Relaxed structures: LaNi2BiSb

Films of LaNi2BiSb with (100) faces were cut to different thicknesses. Each has the bulk's composition, and bare surfaces. Indices refer to the conventional cell of the ordered crystal (P4/nmm). The in-plane lattice was held at the bulk's, and all atoms relaxed.

LaNi2BiSb (P4/nmm), relaxed in PBEsol (VASP):
{"group": "P4/nmm", "origin": 2, "cell": {"a": 4.525, "c": 10.057}, "sites": [["Bi", "2b", 0.25, 0.75, 0.5], ["La", "2c", 0.25, 0.25, 0.7725], ["Ni", "2a", 0.25, 0.75, 0], ["Ni", "2c", 0.25, 0.25, 0.3655], ["Sb", "2c", 0.25, 0.25, 0.121]]}

The (100) surface of LaNi2BiSb (P4/nmm), 4.5 Å film, relaxed in r2SCAN (VASP):
10
Lattice="4.569 0 0 0 10.1489 0 0 0 15.2626" pbc="T T F"
Bi 2.284 5.012 6.082
Sb 0 1.342 6.309
Ni 0 3.842 6.812
La 0 7.52 6.842
Ni 2.284 0.311 7.066
Ni 0 9.838 8.197
La 2.284 2.629 8.421
Ni 2.284 6.307 8.451
Sb 2.284 8.807 8.954
Bi 0 5.137 9.181

The (100) surface of LaNi2BiSb (P4/nmm), 4.5 Å film, relaxed in PBEsol (VASP):
10
Lattice="4.5252 0 0 0 10.0573 0 0 0 15.2626" pbc="T T F"
Bi 2.263 4.976 6.105
Sb 0 1.319 6.287
Ni 0 3.793 6.817
La 0 7.483 6.863
Ni 2.263 0.286 7.051
Ni 0 9.771 8.212
La 2.263 2.574 8.4
Ni 2.263 6.264 8.446
Sb 2.263 8.739 8.975
Bi 0 5.082 9.157

The (100) surface of LaNi2BiSb (P4/nmm), 6.8 Å film, relaxed in r2SCAN (VASP):
15
Lattice="4.569 0 0 0 10.1489 0 0 0 17.5252" pbc="T T F"
Bi 2.284 5.117 6.129
Sb 0 1.224 6.435
Ni 0 3.754 6.596
La 0 7.781 6.635
Ni 2.284 0.176 6.949
La 2.284 2.44 8.763
Bi 0 5.078 8.763
Ni 2.284 6.213 8.763
Sb 2.284 8.701 8.763
Ni 0 10.062 8.763
Ni 2.284 0.176 10.576
Ni 0 3.754 10.929
La 0 7.781 10.89
Sb 0 1.224 11.09
Bi 2.284 5.117 11.397

The (100) surface of LaNi2BiSb (P4/nmm), 6.8 Å film, relaxed in PBEsol (VASP):
15
Lattice="4.5252 0 0 0 10.0573 0 0 0 17.5252" pbc="T T F"
Bi 2.263 5.07 6.171
Sb 0 1.213 6.449
Ni 0 3.711 6.611
La 0 7.723 6.661
Ni 2.263 0.156 6.926
La 2.263 2.407 8.763
Bi 0 5.032 8.763
Ni 2.263 6.171 8.763
Sb 2.263 8.633 8.763
Ni 0 9.987 8.763
Ni 2.263 0.156 10.599
Ni 0 3.711 10.914
La 0 7.723 10.864
Sb 0 1.213 11.076
Bi 2.263 5.07 11.354

The (100) surface of LaNi2BiSb (P4/nmm), 9.1 Å film, relaxed in r2SCAN (VASP):
20
Lattice="4.569 0 0 0 10.1489 0 0 0 19.7878" pbc="T T F"
Bi 2.284 5.071 6.072
Sb 0 1.183 6.309
Ni 0 3.707 6.576
La 0 7.8 6.799
Ni 2.284 0.182 7
La 2.284 2.422 8.537
Ni 2.284 6.402 8.495
Ni 0 10.053 8.513
Bi 0 5.075 8.737
Sb 2.284 8.866 9.034
Sb 0 1.283 10.754
Bi 2.284 5.074 11.051
Ni 2.284 0.096 11.275
Ni 0 3.747 11.293
La 0 7.727 11.251
Ni 0 9.967 12.788
La 2.284 2.349 12.989
Ni 2.284 6.441 13.212
Sb 2.284 8.966 13.479
Bi 0 5.078 13.716

The (100) surface of LaNi2BiSb (P4/nmm), 9.1 Å film, relaxed in PBEsol (VASP):
20
Lattice="4.5252 0 0 0 10.0573 0 0 0 19.7878" pbc="T T F"
Bi 2.263 5.017 6.115
Sb 0 1.16 6.333
Ni 0 3.657 6.596
La 0 7.727 6.835
Ni 2.263 0.145 7.003
Ni 2.263 6.34 8.515
Ni 0 9.961 8.534
La 2.263 2.388 8.559
Bi 0 5.012 8.751
Sb 2.263 8.785 9.058
Sb 0 1.273 10.73
Bi 2.263 5.046 11.037
La 0 7.669 11.228
Ni 2.263 0.096 11.254
Ni 0 3.717 11.273
Ni 0 9.913 12.785
La 2.263 2.33 12.953
Ni 2.263 6.4 13.192
Sb 2.263 8.897 13.455
Bi 0 5.041 13.673
